Relaxed structures: MgTiO3

In MgTiO3, every Mg atom was replaced by Ge or Sn. Each began in the structure of MgTiO3, and the atoms and the lattice relaxed within its symmetry.

GeTiO3 (R-3), relaxed in r2SCAN (VASP) (doubtful):
{"group": "R-3", "cell": {"a": 4.987, "c": 20.032}, "sites": [["Ge", "6c", 0, 0, 0.1018], ["O", "18f", 0.0014, 0.6614, 0.053], ["Ti", "6c", 0, 0, 0.3286]]}

GeTiO3 (R-3), relaxed in vdW-DF-cx (SIESTA):
{"group": "R-3", "cell": {"a": 5.027, "c": 19.002}, "sites": [["Ge", "6c", 0, 0, 0.1083], ["O", "18f", 0.002, 0.3478, 0.0561], ["Ti", "6c", 0, 0, 0.3287]]}

SnTiO3 (R-3), relaxed in r2SCAN (VASP) (doubtful):
{"group": "R-3", "cell": {"a": 5.084, "c": 21.331}, "sites": [["O", "18f", 0.0007, 0.6453, 0.05], ["Sn", "6c", 0, 0, 0.1032], ["Ti", "6c", 0, 0, 0.3314]]}

SnTiO3 (R-3), relaxed in HSE06 (VASP):
{"group": "R-3", "cell": {"a": 5.067, "c": 22.291}, "sites": [["O", "18f", 0.0003, 0.6441, 0.0476], ["Sn", "6c", 0, 0, 0.0985], ["Ti", "6c", 0, 0, 0.3313]]}

SnTiO3 (R-3), relaxed in vdW-DF-cx (SIESTA):
{"group": "R-3", "cell": {"a": 5.126, "c": 19.951}, "sites": [["O", "18f", 0.001, 0.6375, 0.0539], ["Sn", "6c", 0, 0, 0.1108], ["Ti", "6c", 0, 0, 0.3309]]}
